Relaxed structures: ScCuTe2

Films of ScCuTe2 with (11-20) faces were cut to different thicknesses. Each has the bulk's composition, and bare surfaces. The in-plane lattice was held at the bulk's, and all atoms relaxed.

ScCuTe2 (P3m1), relaxed in r2SCAN (VASP):
{"group": "P3m1", "cell": {"a": 4.213, "c": 6.771}, "sites": [["Cu", "1b", "1/3", "2/3", 0.3935], ["Sc", "1a", 0, 0, 0.0067], ["Te", "1b", "1/3", "2/3", 0.773], ["Te", "1c", "2/3", "1/3", 0.2696]]}

The (11-20) surface of ScCuTe2 (P3m1), 4.2 Å film, relaxed in r2SCAN (VASP):
8
Lattice="6.7717 0 0 0 7.2966 0 0 0 15.1173" pbc="T T F"
Te 1.654 1.751 6.207
Te 5.026 5.865 6.257
Cu 3.842 0.721 7.175
Sc 0.024 3.823 7.319
Sc 0.024 0.175 7.798
Cu 3.842 4.369 7.942
Te 5.026 2.217 8.86
Te 1.654 5.4 8.91

The (11-20) surface of ScCuTe2 (P3m1), 6.4 Å film, relaxed in r2SCAN (VASP):
12
Lattice="6.7717 0 0 0 7.2966 0 0 0 17.2347" pbc="T T F"
Te 5.218 6.064 6.334
Te 1.468 1.422 6.387
Sc 0.002 3.728 6.873
Cu 3.676 0.553 7.305
Sc 6.72 0.115 8.617
Te 4.849 2.522 8.617
Te 1.74 5.081 8.617
Cu 4.369 5.23 8.617
Cu 3.676 0.553 9.93
Sc 0.002 3.728 10.362
Te 1.468 1.422 10.848
Te 5.218 6.064 10.901

The (11-20) surface of ScCuTe2 (P3m1), 6.4 Å film, relaxed in PBE (VASP):
12
Lattice="6.7956 0 0 0 7.3334 0 0 0 17.2347" pbc="T T F"
Te 5.268 6.101 6.303
Te 1.452 1.429 6.379
Sc 6.794 3.747 6.896
Cu 3.673 0.528 7.283
Sc 6.735 0.117 8.617
Te 4.844 2.534 8.617
Te 1.758 5.121 8.617
Cu 4.424 5.285 8.617
Cu 3.673 0.528 9.952
Sc 6.794 3.747 10.338
Te 1.452 1.429 10.856
Te 5.268 6.101 10.931

The (11-20) surface of ScCuTe2 (P3m1), 8.5 Å film, relaxed in r2SCAN (VASP):
16
Lattice="6.7717 0 0 0 7.2966 0 0 0 19.352" pbc="T T F"
Te 1.496 1.469 6.28
Te 5.144 5.998 6.28
Sc 6.732 3.724 7.018
Cu 3.801 0.723 7.075
Sc 0.004 0.103 8.292
Cu 4.167 4.902 8.351
Te 4.904 2.394 8.691
Te 1.615 5.008 8.786
Te 1.615 1.36 10.566
Te 4.904 6.042 10.661
Cu 4.167 1.254 11.001
Sc 0.004 3.752 11.06
Sc 6.732 0.075 12.334
Cu 3.801 4.371 12.277
Te 5.144 2.35 13.072
Te 1.496 5.118 13.072
